Relaxed structures: HfTaCN

One point defect at a time was put into HfTaCN: Ta vacancy; H interstitial. The perfect cell has 28 atoms. Its lattice was held, and the atoms relaxed.

A neutral Ta vacancy in HfTaCN (R3m), 28-atom cell, relaxed in LDA (VASP):
{"group": "R3", "cell": {"a": 8.326, "c": 15.461}, "sites": [["C", "3a", 0, 0, 0.9972], ["C", "9b", 0.0491, 0.811, 0.6643], ["C", "9b", 0.1367, 0.4194, 0.9979], ["Hf", "3a", 0, 0, 0.7477], ["Hf", "9b", 0.0499, 0.8169, 0.4109], ["Hf", "9b", 0.152, 0.4333, 0.7548], ["N", "3a", 0, 0, 0.502], ["N", "9b", 0.0517, 0.7998, 0.1663], ["N", "9b", 0.143, 0.4286, 0.5013], ["Ta", "9b", 0.0512, 0.8062, 0.9202], ["Ta", "9b", 0.136, 0.4192, 0.2511]]}

A neutral H interstitial in HfTaCN (R3m), 28-atom cell, relaxed in LDA (VASP):
{"group": "R3", "cell": {"a": 8.326, "c": 15.461}, "sites": [["C", "3a", 0, 0, 0.9916], ["C", "9b", 0.0484, 0.8098, 0.6654], ["C", "9b", 0.1438, 0.4284, 0.9969], ["H", "3a", 0, 0, 0.1269], ["Hf", "3a", 0, 0, 0.7483], ["Hf", "9b", 0.0496, 0.8113, 0.414], ["Hf", "9b", 0.1443, 0.4314, 0.7487], ["N", "3a", 0, 0, 0.5017], ["N", "9b", 0.0512, 0.7957, 0.17], ["N", "9b", 0.1407, 0.4286, 0.5012], ["Ta", "3a", 0, 0, 0.2496], ["Ta", "9b", 0.0451, 0.8069, 0.9194], ["Ta", "9b", 0.1434, 0.4306, 0.2528]]}
